Relaxed structures: LaBiAl2O6

The La and Bi atoms of LaBiAl2O6 were arranged in different patterns on the sites that they share. All patterns used one cell of 20 atoms with 4 of these sites, and the atoms and the lattice relaxed.

LaBiAl2O6 (I-42m), relaxed in PBEsol (GPAW):
{"group": "I-42m", "cell": {"a": 5.322, "c": 7.629}, "sites": [["Al", "4d", 0, 0.5, 0.25], ["Bi", "2b", 0, 0, 0.5], ["La", "2a", 0, 0, 0], ["O", "4c", 0, 0.5, 0], ["O", "8i", 0.2092, 0.2092, 0.7459]]}

LaBiAl2O6 (P42/mcm), unstable to distortion according to a learned potential, relaxed in PBEsol (GPAW):
{"group": "P4_2/mcm", "cell": {"a": 5.319, "c": 7.638}, "sites": [["Al", "4f", 0, 0.5, 0], ["Bi", "2d", 0.5, 0.5, 0.25], ["La", "2b", 0, 0, 0.25], ["O", "4e", 0, 0.5, 0.25], ["O", "4i", 0.2909, 0.2909, 0], ["O", "4j", 0.2087, 0.2087, 0.5]]}

LaBiAl2O6 (P4/nbm), unstable to distortion according to a learned potential, relaxed in PBEsol (GPAW):
{"group": "P4/nbm", "origin": 2, "cell": {"a": 5.327, "c": 7.612}, "sites": [["Al", "4g", 0.25, 0.25, 0.2483], ["Bi", "2c", 0.25, 0.75, 0], ["La", "2d", 0.25, 0.75, 0.5], ["O", "2a", 0.25, 0.25, 0], ["O", "2b", 0.25, 0.25, 0.5], ["O", "8m", 0.0398, 0.5398, 0.2497]]}
